Crystal record: CoPtNi2Si4 (Pmm2)

The starting structure is that of NiSi (Pmmn), with 1/4 of the Ni replaced by Co and 1/4 of the Ni replaced by Pt in one ordered arrangement.

How was it computed?
Structure relaxed by PBEsol in the program VASP. Relaxed separately: the machine-learned potential PET-OMat-S.

Computing times, on virtual CPUs of a shared AMD EPYC server
Method | k-points | One run
PBEsol (VASP) | 12×12×4 | 2.1 min on 2 CPUs
r2SCAN (VASP) | 12×12×4 | 4.7 min on 4 CPUs
OFR2 (VASP) | 12×12×4 | 2.5 min on 4 CPUs
RPA@r2SCAN (VASP) | n/a | 1.7 h on 16 CPUs
PET-OMat-S | n/a | under 1 s on 1 CPU
One run is the wall time to compute the 8-atom cell from scratch, at fixed geometry with those k-points, plus any analysis of its bands, orbitals and charges, which differs between methods. The RPA's time for a cell covers about twenty starts of its program, on the primitive cell and several k-meshes, which count as one run.

The relaxed crystal lies within 0.1 Å of the higher symmetry P4mm. In a test of crystals so near a higher symmetry, about one in twenty had stopped over 1 meV per atom short of its minimum. The properties listed below are for a state with no moment on Co or Ni. The density of states is a broadened average over interpolated bands, and can be 20% or more from the value at the Fermi level itself. A review of the runs doubts the density of states, as the average over energy may be far from the value at the Fermi level itself, and can even change the other way.

What does the calculation predict?
Method | Formation energy (eV/atom) | Volume per atom (Å³) | Bulk modulus (GPa) | Density of states at E_F (states/eV per atom)
PBEsol | −0.570 | 12.03 | n/a | 0.22
PET-OMat-S | −0.463 | 12.38 | 181 | n/a

It has no band gap in PBEsol. The tight-binding model GFN1-xTB disagrees on the volume per atom, giving 13.31 Å³.

What is known of its stability?
At 0 K, PET-OMat-S finds it unstable, with imaginary vibration in a supercell of 32 atoms (down to 47i cm⁻¹). The RPA's numerical error is about 5 meV per atom in a crystal with a clear gap and 15 in one without, or at times three times that, so it doesn't resolve smaller differences. Its formation energies count from magnetic elements whose own energies can be 0.1 to 0.2 eV per atom off. In RPA@r2SCAN (VASP), at the PBEsol geometry and so with some strain energy, this crystal's formation energy from the elements is −0.369 eV/atom.

Where are the atoms?
data_CoPtNi2Si4
_symmetry_space_group_name_H-M 'Pmm2'
_symmetry_Int_Tables_number 25
_cell_length_a 3.158
_cell_length_b 3.191
_cell_length_c 9.554
_cell_angle_alpha 90
_cell_angle_beta 90
_cell_angle_gamma 90
loop_
_atom_site_label
_atom_site_fract_x
_atom_site_fract_y
_atom_site_fract_z
Si1 0 0 0.069
Si2 0.5 0.5 0.4317
Si3 0 0 0.5835
Si4 0.5 0.5 0.9067
Co1 0.5 0.5 0.6692
Ni1 0 0 0.3393
Ni2 0 0 0.8295
Pt1 0.5 0.5 0.1712